Relaxed structures: Ti3Sb

One point defect at a time was put into Ti3Sb: Ti vacancy; Sb vacancy. The perfect cell has 32 atoms. Its lattice was held, and the atoms relaxed.

A neutral Ti vacancy in Ti3Sb (Pm-3n), 32-atom cell, relaxed in PBEsol (VASP):
{"group": "I-4m2", "cell": {"a": 10.302, "c": 10.302}, "sites": [["Sb", "8i", 0, 0.2471, 0.8735], ["Sb", "8i", 0, 0.2548, 0.3786], ["Ti", "2a", 0, 0, 0], ["Ti", "2b", 0, 0, 0.5], ["Ti", "2c", 0, 0.5, 0.25], ["Ti", "4e", 0, 0, 0.2524], ["Ti", "4f", 0, 0.5, 0.5213], ["Ti", "16j", 0.1233, 0.2518, 0.1252], ["Ti", "16j", 0.129, 0.2457, 0.624]]}

A neutral Sb vacancy in Ti3Sb (Pm-3n), 32-atom cell, relaxed in PBEsol (VASP):
{"group": "Im-3", "cell": {"a": 10.302}, "sites": [["Sb", "6b", 0, 0, 0.5], ["Sb", "8c", 0.25, 0.25, 0.25], ["Ti", "24g", 0, 0.2485, 0.3718], ["Ti", "24g", 0, 0.2502, 0.1216]]}
